MnIrCo4 (F-43m)

MnIrCo4 was built from HfIrCo4 (F-43m) by replacing Hf by Mn.

Structure relaxed by r2SCAN in our DFT code. Relaxed separately: the hybrid HSE06 (our DFT code) and PBEsol (our DFT code).

Computing times, on virtual CPUs of a shared Intel Xeon server
Method | k-points | One run
r2SCAN (our DFT code) | 10×10×10 | 2.3 min on 2 CPUs
PBEsol (our DFT code) | 10×10×10 | 1.7 min on 1 CPU
TM (VASP) | 10×10×10 | not given
r2SCAN+rVV10 (our DFT code) | 10×10×10 | 3.5 min on 2 CPUs
HSE06 (our DFT code) | 8×8×8 | 2.2 min on 12 CPUs
PBEsol+DMFT (w2dynamics) | 16×16×16 | not given
One run is the wall time to compute the 6-atom cell from scratch, at fixed geometry with those k-points, plus any analysis of its bands, orbitals and charges, which differs between methods. DMFT's k-points and times are for primitive cells, which can have fewer atoms, and one run covers its bands and all the iterations of its loop.

r2SCAN tends to overstate a metal's moments. The formation energy's elemental references include antiferromagnetic fcc Mn. HSE06 tends to make a metal's bands too wide and its moments too large, so a GGA is often nearer to measurement. The density of states is a broadened average over interpolated bands, and can be 20% or more from the value at the Fermi level itself. Bulk MnIrCo4 was computed with parallel spins. At its relaxed geometry under PBEsol, one antiparallel start ends about 25 meV per magnetic atom higher, and no other order was tried. A review of the runs doubts the density of states from HSE06 (our DFT code), as the k-mesh, or the interpolation on it, may be too coarse.

The crystal is cubic (F-43m). Its primitive cell in extended XYZ format, in Å:
6
Lattice="0 3.3043 3.3043 3.3043 0 3.3043 3.3043 3.3043 0" pbc="T T T"
Co 4.139 2.469 4.139
Co 4.139 4.139 2.469
Co 2.469 2.469 2.469
Co 2.469 4.139 4.139
Mn 0 0 0
Ir 4.956 4.956 4.956

Property | r2SCAN | HSE06 | PBEsol
Formation energy (eV/atom) | −0.078 | −0.111 | 0.106
Spin moment per atom (μB) | 2.00 | 2.13 | 1.84
Volume per atom (Å³) | 12.03 | 12.38 | 11.65
Bulk modulus (GPa) | n/a | n/a | 236
Density of states at E_F (states/eV per atom) | 0.68 | 0.52 | 0.93
Shear modulus (GPa) | n/a | n/a | 103

It has no band gap in r2SCAN, and the states at the Fermi level are mainly Co d. It has none in HSE06 either. Dynamical mean-field theory (PBEsol+DMFT in w2dynamics; U = 7.3 eV and J = 0.88 eV on Co d; U = 6 eV and J = 0.76 eV on Mn d) describes the paramagnet at 600 K. Such results depend on U and J. The paramagnet is a metal whose carriers scatter off the localised d electrons of Mn, so no mass enhancement is given. It has unscreened d moments of up to 3.6 μB.

At 0 K, r2SCAN finds no imaginary vibration at the zone centre, though the machine-learned potential SevenNet-l3i5 finds it unstable, with imaginary vibration at the zone centre (down to 33i cm⁻¹).